Relaxed structures: Pd

The outermost plane of Pd on both faces of a (001) film of Pd was replaced by Co, Cu or Pt. The film has 5 atoms in its cell. They relaxed, at the in-plane lattice that an earlier step gave it.

A (001) film of Pd, about 10 Å thick, relaxed in PBE (VASP):
5
Lattice="2.7904 0 0 0 2.7904 0 0 0 20.8798" pbc="T T F"
Pd 1.395 1.395 6.546
Pd 0 0 8.482
Pd 1.395 1.395 10.44
Pd 0 0 12.398
Pd 1.395 1.395 14.334

A (001) film of Pd, about 10 Å thick, with Co for the outermost Pd, spin-polarized, relaxed in PBE (VASP):
5
Lattice="2.7904 0 0 0 2.7904 0 0 0 20.8173" pbc="T T F"
Co 1.395 1.395 6.766
Pd 0 0 8.369
Pd 1.395 1.395 10.409
Pd 0 0 12.449
Co 1.395 1.395 14.052

A (001) film of Pd, about 10 Å thick, with Cu for the outermost Pd, relaxed in PBE (VASP):
5
Lattice="2.7904 0 0 0 2.7904 0 0 0 20.8173" pbc="T T F"
Cu 1.395 1.395 6.722
Pd 0 0 8.411
Pd 1.395 1.395 10.409
Pd 0 0 12.407
Cu 1.395 1.395 14.095

A (001) film of Pd, about 10 Å thick, with Pt for the outermost Pd, relaxed in PBE (VASP):
5
Lattice="2.7904 0 0 0 2.7904 0 0 0 20.8173" pbc="T T F"
Pt 1.395 1.395 6.518
Pd 0 0 8.441
Pd 1.395 1.395 10.409
Pd 0 0 12.376
Pt 1.395 1.395 14.3
